RbMnVF6 (Imma)

The starting structure is that of CsFeVF6 (Imma), with Fe replaced by Mn, and Cs replaced by Rb.

Method
VASP relaxed the atoms and the lattice in PBE+U, with PBE PAW potentials (F, V_pv, Mn_pv, Rb_sv), a 520 eV cutoff, Gaussian smearing of 0.05 eV, U = 3.25 eV on V d, U = 3.9 eV on Mn d and 4×4×4 k-points along the computed cell's own vectors. r2SCAN was run once at that geometry, with no U, from the same starting spins. The spins are collinear and spin–orbit coupling is left out, so no moment has an orbital part. An atom's moment is the part within a sphere round it, so the atoms' moments needn't add up to the cell's. In a test, such moments on V to Ni lay typically 0.2 to 0.4 μB from measured ordered moments. In a test, a search of spin orders like the one below ended with antiparallel spins for three in four known antiferromagnets, and with parallel ones for seven in eight ferromagnets.

Computing times, on virtual CPUs of a shared server
Method | k-points | Work | Runs | Total CPU time
PBE+U (VASP) | 4×4×4 | 1 cell of 18 atoms, relaxed | 6 | 33 h
r2SCAN (VASP) | 4×4×4 | 1 cell of 18 atoms, fixed geometry | 1 | 3.4 h
A total includes any relaxation, mostly from another method's geometry, and further runs for band edges, spin states, other properties or references, whose cells and meshes can differ.

The PBE+U formation energy is against the pure elements, each relaxed by the same method but with no U on V or Mn. It includes the fitted corrections of Wang et al. (2021) that the Materials Project uses: −0.462 eV for each F, −1.700 eV for each V and −1.668 eV for each Mn. In a test on known compounds, such values lay typically 0.05 eV per atom from measured enthalpies, and over 0.18 in one case of ten. It doesn't show whether the crystal is stable against other compounds.

Structure
The crystal is orthorhombic (Imma). Its 18-atom cell in fractional coordinates:
a, b, c = 7.595, 7.595, 7.595 Å; α, β, γ = 120.72°, 119.17°, 90.1°
F 0.8041 0.0541 0.75
F 0.4139 0.6639 0.75
F 0.836 0.6898 0.7732
F 0.4167 0.0629 0.7268
F 0.836 0.0629 0.1462
F 0.4167 0.6898 0.3538
F 0.1959 0.9459 0.25
F 0.5861 0.3361 0.25
F 0.164 0.3102 0.2268
F 0.5833 0.9371 0.2732
F 0.164 0.9371 0.8538
F 0.5833 0.3102 0.6462
V 0.5 0 0.5
V 0 0 0
Mn 0.5 0 0
Mn 0.5 0.5 0.5
Rb 0.861 0.611 0.25
Rb 0.139 0.389 0.75

Spin moments in μB, in the same order of atoms:
PBE+U: 0.00 0.00 −0.02 0.02 0.02 −0.02 0.00 0.00 −0.02 0.02 0.02 −0.02 1.89 −1.89 4.67 −4.67 0.00 0.00
r2SCAN: 0.00 0.00 −0.02 0.02 0.02 −0.02 0.00 0.00 −0.02 0.02 0.02 −0.02 1.86 −1.86 4.60 −4.60 0.00 0.00

Results
Property | Method and value
Net spin moment of the 18-atom cell | PBE+U gives 0.00 μB, r2SCAN gives 0.00 μB
Formation energy | PBE+U gives −3.145 eV/atom
Volume | PBE+U gives 17.22 Å³ per atom

In PBE+U the state given has antiparallel spins that cancel, and a gap at the computed k-points. Its spins started with sizes of 3 μB on V and 5 μB on Mn. The crystal was first relaxed from a start with parallel spins, and two other patterns of signs were then tried at that geometry. The lower lay 4 meV per atom of Mn or V below the first state, so it was relaxed in its turn and is the one given. The first had parallel spins, with a net moment of 14.00 μB for this cell. So small a difference leaves the true order open. The relaxation kept the symmetry of the atoms and their starting spins. Any distortions of under 0.02 Å were then averaged out.